Relaxed structures: TiPt3

In TiPt3, one Pt atom in 24 (site 1 of 2) was replaced by Sc, Hf or Re. All runs used one cell of 32 atoms, in which the atoms and the lattice relaxed.

Sc substituting for Pt (site 1 of 2) in TiPt3 (P63/mmc), 1 in 24, relaxed in r2SCAN:
{"group": "C2/m", "cell": {"a": 9.598, "b": 5.569, "c": 18.221, "beta": 90.95}, "sites": [["Pt", "2d", 0, 0.5, 0.5], ["Pt", "4e", 0.25, 0.25, 0], ["Pt", "4f", 0.25, 0.25, 0.5], ["Pt", "4i", 0.0075, 0.5, 0.748], ["Pt", "4i", 0.164, 0, 0.3759], ["Pt", "4i", 0.1778, 0, 0.8741], ["Pt", "8j", 0.0694, 0.2512, 0.1253], ["Pt", "8j", 0.0867, 0.2491, 0.6241], ["Pt", "8j", 0.2415, 0.2504, 0.2518], ["Sc", "2b", 0, 0.5, 0], ["Ti", "2a", 0, 0, 0], ["Ti", "2c", 0, 0, 0.5], ["Ti", "4i", 0.0099, 0, 0.7481], ["Ti", "4i", 0.1625, 0.5, 0.3764], ["Ti", "4i", 0.1864, 0.5, 0.8678]]}

Sc substituting for Pt (site 1 of 2) in TiPt3 (P63/mmc), 1 in 24, relaxed in PBEsol:
{"group": "C2/m", "cell": {"a": 9.55, "b": 5.535, "c": 18.108, "beta": 90.76}, "sites": [["Pt", "2d", 0, 0.5, 0.5], ["Pt", "4e", 0.25, 0.25, 0], ["Pt", "4f", 0.25, 0.25, 0.5], ["Pt", "4i", 0.0063, 0.5, 0.7482], ["Pt", "4i", 0.1646, 0, 0.3758], ["Pt", "4i", 0.1759, 0, 0.8744], ["Pt", "8j", 0.0716, 0.2511, 0.1255], ["Pt", "8j", 0.0861, 0.2494, 0.6242], ["Pt", "8j", 0.243, 0.2505, 0.2516], ["Sc", "2b", 0, 0.5, 0], ["Ti", "2a", 0, 0, 0], ["Ti", "2c", 0, 0, 0.5], ["Ti", "4i", 0.0081, 0, 0.7483], ["Ti", "4i", 0.1634, 0.5, 0.3762], ["Ti", "4i", 0.1833, 0.5, 0.8683]]}

Sc substituting for Pt (site 1 of 2) in TiPt3 (P63/mmc), 1 in 24, relaxed in HSE06:
{"group": "C2/m", "cell": {"a": 9.568, "b": 5.559, "c": 18.155, "beta": 91.17}, "sites": [["Pt", "2d", 0, 0.5, 0.5], ["Pt", "4e", 0.25, 0.25, 0], ["Pt", "4f", 0.25, 0.25, 0.5], ["Pt", "4i", 0.0084, 0.5, 0.7475], ["Pt", "4i", 0.1633, 0, 0.376], ["Pt", "4i", 0.1794, 0, 0.8735], ["Pt", "8j", 0.0676, 0.2511, 0.1254], ["Pt", "8j", 0.0875, 0.2492, 0.624], ["Pt", "8j", 0.2403, 0.2501, 0.2521], ["Sc", "2b", 0, 0.5, 0], ["Ti", "2a", 0, 0, 0], ["Ti", "2c", 0, 0, 0.5], ["Ti", "4i", 0.0117, 0, 0.7483], ["Ti", "4i", 0.1615, 0.5, 0.3766], ["Ti", "4i", 0.1895, 0.5, 0.8675]]}

Sc substituting for Pt (site 1 of 2) in TiPt3 (P63/mmc), 1 in 24, relaxed in HSE12:
{"group": "C2/m", "cell": {"a": 9.554, "b": 5.556, "c": 18.125, "beta": 91.28}, "sites": [["Pt", "2d", 0, 0.5, 0.5], ["Pt", "4e", 0.25, 0.25, 0], ["Pt", "4f", 0.25, 0.25, 0.5], ["Pt", "4i", 0.009, 0.5, 0.7475], ["Pt", "4i", 0.163, 0, 0.376], ["Pt", "4i", 0.1803, 0, 0.8733], ["Pt", "8j", 0.0667, 0.251, 0.1251], ["Pt", "8j", 0.0878, 0.2491, 0.624], ["Pt", "8j", 0.2396, 0.25, 0.2521], ["Sc", "2b", 0, 0.5, 0], ["Ti", "2a", 0, 0, 0], ["Ti", "2c", 0, 0, 0.5], ["Ti", "4i", 0.0125, 0, 0.7483], ["Ti", "4i", 0.161, 0.5, 0.3766], ["Ti", "4i", 0.191, 0.5, 0.8676]]}

Hf substituting for Pt (site 1 of 2) in TiPt3 (P63/mmc), 1 in 24, relaxed in r2SCAN:
{"group": "C2/m", "cell": {"a": 9.623, "b": 5.561, "c": 18.25, "beta": 90.86}, "sites": [["Hf", "2b", 0, 0.5, 0], ["Pt", "2d", 0, 0.5, 0.5], ["Pt", "4e", 0.25, 0.25, 0], ["Pt", "4f", 0.25, 0.25, 0.5], ["Pt", "4i", 0.0064, 0.5, 0.7473], ["Pt", "4i", 0.1641, 0, 0.3762], ["Pt", "4i", 0.1762, 0, 0.8731], ["Pt", "8j", 0.0709, 0.2509, 0.1263], ["Pt", "8j", 0.0866, 0.2492, 0.6239], ["Pt", "8j", 0.2422, 0.2502, 0.2523], ["Ti", "2a", 0, 0, 0], ["Ti", "2c", 0, 0, 0.5], ["Ti", "4i", 0.0093, 0, 0.7473], ["Ti", "4i", 0.1628, 0.5, 0.3765], ["Ti", "4i", 0.185, 0.5, 0.8676]]}

Hf substituting for Pt (site 1 of 2) in TiPt3 (P63/mmc), 1 in 24, relaxed in PBEsol:
{"group": "C2/m", "cell": {"a": 9.572, "b": 5.532, "c": 18.127, "beta": 90.65}, "sites": [["Hf", "2b", 0, 0.5, 0], ["Pt", "2d", 0, 0.5, 0.5], ["Pt", "4e", 0.25, 0.25, 0], ["Pt", "4f", 0.25, 0.25, 0.5], ["Pt", "4i", 0.0051, 0.5, 0.7477], ["Pt", "4i", 0.1649, 0, 0.3761], ["Pt", "4i", 0.1741, 0, 0.8734], ["Pt", "8j", 0.0735, 0.2506, 0.1263], ["Pt", "8j", 0.0858, 0.2495, 0.624], ["Pt", "8j", 0.2437, 0.2503, 0.2521], ["Ti", "2a", 0, 0, 0], ["Ti", "2c", 0, 0, 0.5], ["Ti", "4i", 0.0074, 0, 0.7475], ["Ti", "4i", 0.1638, 0.5, 0.3763], ["Ti", "4i", 0.1814, 0.5, 0.8683]]}

Hf substituting for Pt (site 1 of 2) in TiPt3 (P63/mmc), 1 in 24, relaxed in HSE06:
{"group": "C2/m", "cell": {"a": 9.6, "b": 5.54, "c": 18.207, "beta": 91.01}, "sites": [["Hf", "2b", 0, 0.5, 0], ["Pt", "2d", 0, 0.5, 0.5], ["Pt", "4e", 0.25, 0.25, 0], ["Pt", "4f", 0.25, 0.25, 0.5], ["Pt", "4i", 0.0065, 0.5, 0.7466], ["Pt", "4i", 0.1635, 0, 0.3763], ["Pt", "4i", 0.1775, 0, 0.8728], ["Pt", "8j", 0.0699, 0.251, 0.127], ["Pt", "8j", 0.0872, 0.2493, 0.6236], ["Pt", "8j", 0.2419, 0.25, 0.2527], ["Ti", "2a", 0, 0, 0], ["Ti", "2c", 0, 0, 0.5], ["Ti", "4i", 0.0105, 0, 0.7474], ["Ti", "4i", 0.162, 0.5, 0.3769], ["Ti", "4i", 0.188, 0.5, 0.8669]]}

Hf substituting for Pt (site 1 of 2) in TiPt3 (P63/mmc), 1 in 24, relaxed in HSE12:
{"group": "C2/m", "cell": {"a": 9.589, "b": 5.531, "c": 18.192, "beta": 91.07}, "sites": [["Hf", "2b", 0, 0.5, 0], ["Pt", "2d", 0, 0.5, 0.5], ["Pt", "4e", 0.25, 0.25, 0], ["Pt", "4f", 0.25, 0.25, 0.5], ["Pt", "4i", 0.0067, 0.5, 0.7463], ["Pt", "4i", 0.1632, 0, 0.3763], ["Pt", "4i", 0.178, 0, 0.8727], ["Pt", "8j", 0.0695, 0.2511, 0.1272], ["Pt", "8j", 0.0875, 0.2493, 0.6235], ["Pt", "8j", 0.2418, 0.2499, 0.2529], ["Ti", "2a", 0, 0, 0], ["Ti", "2c", 0, 0, 0.5], ["Ti", "4i", 0.011, 0, 0.7474], ["Ti", "4i", 0.1616, 0.5, 0.377], ["Ti", "4i", 0.1891, 0.5, 0.8668]]}

Re substituting for Pt (site 1 of 2) in TiPt3 (P63/mmc), 1 in 24, relaxed in r2SCAN:
{"group": "C2/m", "cell": {"a": 9.632, "b": 5.524, "c": 18.094, "beta": 90.16}, "sites": [["Pt", "2d", 0, 0.5, 0.5], ["Pt", "4e", 0.25, 0.25, 0], ["Pt", "4f", 0.25, 0.25, 0.5], ["Pt", "4i", 0.0005, 0.5, 0.7496], ["Pt", "4i", 0.1628, 0, 0.1267], ["Pt", "4i", 0.1672, 0, 0.6244], ["Pt", "8j", 0.0836, 0.2501, 0.3749], ["Pt", "8j", 0.0862, 0.2531, 0.8758], ["Pt", "8j", 0.2487, 0.2485, 0.7494], ["Re", "2b", 0, 0.5, 0], ["Ti", "2a", 0, 0, 0], ["Ti", "2c", 0, 0, 0.5], ["Ti", "4i", 0.0011, 0, 0.25], ["Ti", "4i", 0.1602, 0.5, 0.1213], ["Ti", "4i", 0.1669, 0.5, 0.6259]]}

Re substituting for Pt (site 1 of 2) in TiPt3 (P63/mmc), 1 in 24, relaxed in PBEsol:
{"group": "C2/m", "cell": {"a": 9.576, "b": 5.498, "c": 17.987, "beta": 90.16}, "sites": [["Pt", "2d", 0, 0.5, 0.5], ["Pt", "4e", 0.25, 0.25, 0], ["Pt", "4f", 0.25, 0.25, 0.5], ["Pt", "4i", 0.0008, 0.5, 0.7495], ["Pt", "4i", 0.1634, 0, 0.1264], ["Pt", "4i", 0.1674, 0, 0.6245], ["Pt", "8j", 0.0836, 0.2503, 0.3749], ["Pt", "8j", 0.0858, 0.2528, 0.8757], ["Pt", "8j", 0.2491, 0.2487, 0.7495], ["Re", "2b", 0, 0.5, 0], ["Ti", "2a", 0, 0, 0], ["Ti", "2c", 0, 0, 0.5], ["Ti", "4i", 0.0009, 0, 0.25], ["Ti", "4i", 0.1609, 0.5, 0.1215], ["Ti", "4i", 0.167, 0.5, 0.6259]]}

Re substituting for Pt (site 1 of 2) in TiPt3 (P63/mmc), 1 in 24, relaxed in HSE06:
{"group": "C2/m", "cell": {"a": 9.609, "b": 5.503, "c": 18.032, "beta": 90.16}, "sites": [["Pt", "2d", 0, 0.5, 0.5], ["Pt", "4e", 0.25, 0.25, 0], ["Pt", "4f", 0.25, 0.25, 0.5], ["Pt", "4i", 0.0006, 0.5, 0.7495], ["Pt", "4i", 0.1623, 0, 0.1266], ["Pt", "4i", 0.1671, 0, 0.6243], ["Pt", "8j", 0.0837, 0.2501, 0.3749], ["Pt", "8j", 0.0867, 0.2535, 0.8757], ["Pt", "8j", 0.2487, 0.2484, 0.7493], ["Re", "2b", 0, 0.5, 0], ["Ti", "2a", 0, 0, 0], ["Ti", "2c", 0, 0, 0.5], ["Ti", "4i", 0.0011, 0, 0.2502], ["Ti", "4i", 0.1594, 0.5, 0.1212], ["Ti", "4i", 0.167, 0.5, 0.6259]]}

Re substituting for Pt (site 1 of 2) in TiPt3 (P63/mmc), 1 in 24, relaxed in HSE12:
{"group": "C2/m", "cell": {"a": 9.599, "b": 5.495, "c": 18.007, "beta": 90.15}, "sites": [["Pt", "2d", 0, 0.5, 0.5], ["Pt", "4e", 0.25, 0.25, 0], ["Pt", "4f", 0.25, 0.25, 0.5], ["Pt", "4i", 0.0005, 0.5, 0.7495], ["Pt", "4i", 0.1621, 0, 0.1266], ["Pt", "4i", 0.167, 0, 0.6243], ["Pt", "8j", 0.0837, 0.2501, 0.3749], ["Pt", "8j", 0.0868, 0.2535, 0.8758], ["Pt", "8j", 0.2487, 0.2484, 0.7494], ["Re", "2b", 0, 0.5, 0], ["Ti", "2a", 0, 0, 0], ["Ti", "2c", 0, 0, 0.5], ["Ti", "4i", 0.0012, 0, 0.2503], ["Ti", "4i", 0.1592, 0.5, 0.1212], ["Ti", "4i", 0.167, 0.5, 0.6259]]}
